Relaxed structures: Sc5SiSe4S

Biaxial strain was applied to Sc5SiSe4S in the (001) plane. Positive strain is tensile. Indices refer to the conventional cell of the ordered crystal (C2/m). The atoms and the rest of the lattice relaxed, so that the only stress is the imposed one.

Sc5SiSe4S (C2/m), -1% biaxial strain in the (001) plane, relaxed in r2SCAN (VASP):
{"group": "C2/m", "cell": {"a": 11.973, "b": 5.395, "c": 7.64, "beta": 108.11}, "sites": [["S", "2d", 0, 0.5, 0.5], ["Sc", "2a", 0, 0, 0], ["Sc", "4i", 0.1563, 0.5, 0.8213], ["Sc", "4i", 0.1572, 0.5, 0.3333], ["Se", "4i", 0.1676, 0, 0.3376], ["Se", "4i", 0.1715, 0, 0.8367], ["Si", "2b", 0, 0.5, 0]]}

Sc5SiSe4S (C2/m), -1% biaxial strain in the (001) plane, relaxed in PBEsol (VASP):
{"group": "C2/m", "cell": {"a": 11.784, "b": 5.332, "c": 7.541, "beta": 108.09}, "sites": [["S", "2d", 0, 0.5, 0.5], ["Sc", "2a", 0, 0, 0], ["Sc", "4i", 0.1584, 0.5, 0.8211], ["Sc", "4i", 0.1586, 0.5, 0.3349], ["Se", "4i", 0.1643, 0, 0.3394], ["Se", "4i", 0.1698, 0, 0.8336], ["Si", "2b", 0, 0.5, 0]]}

Sc5SiSe4S (C2/m), -2% biaxial strain in the (001) plane, relaxed in r2SCAN (VASP):
{"group": "C2/m", "cell": {"a": 11.852, "b": 5.34, "c": 7.676, "beta": 108.02}, "sites": [["S", "2d", 0, 0.5, 0.5], ["Sc", "2a", 0, 0, 0], ["Sc", "4i", 0.1565, 0.5, 0.8205], ["Sc", "4i", 0.1575, 0.5, 0.3333], ["Se", "4i", 0.1665, 0, 0.3382], ["Se", "4i", 0.1714, 0, 0.8369], ["Si", "2b", 0, 0.5, 0]]}

Sc5SiSe4S (C2/m), -2% biaxial strain in the (001) plane, relaxed in PBEsol (VASP):
{"group": "C2/m", "cell": {"a": 11.665, "b": 5.278, "c": 7.579, "beta": 108.04}, "sites": [["S", "2d", 0, 0.5, 0.5], ["Sc", "2a", 0, 0, 0], ["Sc", "4i", 0.1587, 0.5, 0.8202], ["Sc", "4i", 0.1589, 0.5, 0.335], ["Se", "4i", 0.1631, 0, 0.3401], ["Se", "4i", 0.1698, 0, 0.8339], ["Si", "2b", 0, 0.5, 0]]}

Sc5SiSe4S (C2/m), -3% biaxial strain in the (001) plane, relaxed in r2SCAN (VASP):
{"group": "C2/m", "cell": {"a": 11.731, "b": 5.286, "c": 7.714, "beta": 107.95}, "sites": [["S", "2d", 0, 0.5, 0.5], ["Sc", "2a", 0, 0, 0], ["Sc", "4i", 0.1566, 0.5, 0.8196], ["Sc", "4i", 0.1578, 0.5, 0.3333], ["Se", "4i", 0.1655, 0, 0.3388], ["Se", "4i", 0.1714, 0, 0.8373], ["Si", "2b", 0, 0.5, 0]]}

Sc5SiSe4S (C2/m), -3% biaxial strain in the (001) plane, relaxed in PBEsol (VASP):
{"group": "C2/m", "cell": {"a": 11.546, "b": 5.225, "c": 7.62, "beta": 108.01}, "sites": [["S", "2d", 0, 0.5, 0.5], ["Sc", "2a", 0, 0, 0], ["Sc", "4i", 0.1589, 0.5, 0.8193], ["Sc", "4i", 0.1592, 0.5, 0.3351], ["Se", "4i", 0.1619, 0, 0.3406], ["Se", "4i", 0.1698, 0, 0.8342], ["Si", "2b", 0, 0.5, 0]]}

Sc5SiSe4S (C2/m), -3% biaxial strain in the (001) plane, other dimensions held, relaxed in r2SCAN (VASP):
{"group": "C2/m", "cell": {"a": 11.732, "b": 5.286, "c": 7.585, "beta": 107.71}, "sites": [["S", "2d", 0, 0.5, 0.5], ["Sc", "2a", 0, 0, 0], ["Sc", "4i", 0.1577, 0.5, 0.8204], ["Sc", "4i", 0.1578, 0.5, 0.3335], ["Se", "4i", 0.1644, 0, 0.34], ["Se", "4i", 0.1706, 0, 0.835], ["Si", "2b", 0, 0.5, 0]]}

Sc5SiSe4S (C2/m), -3% biaxial strain in the (001) plane, other dimensions held, relaxed in PBEsol (VASP):
{"group": "C2/m", "cell": {"a": 11.546, "b": 5.225, "c": 7.483, "beta": 107.64}, "sites": [["S", "2d", 0, 0.5, 0.5], ["Sc", "2a", 0, 0, 0], ["Sc", "4i", 0.1591, 0.5, 0.3351], ["Sc", "4i", 0.1602, 0.5, 0.8202], ["Se", "4i", 0.1607, 0, 0.3423], ["Se", "4i", 0.1688, 0, 0.8318], ["Si", "2b", 0, 0.5, 0]]}
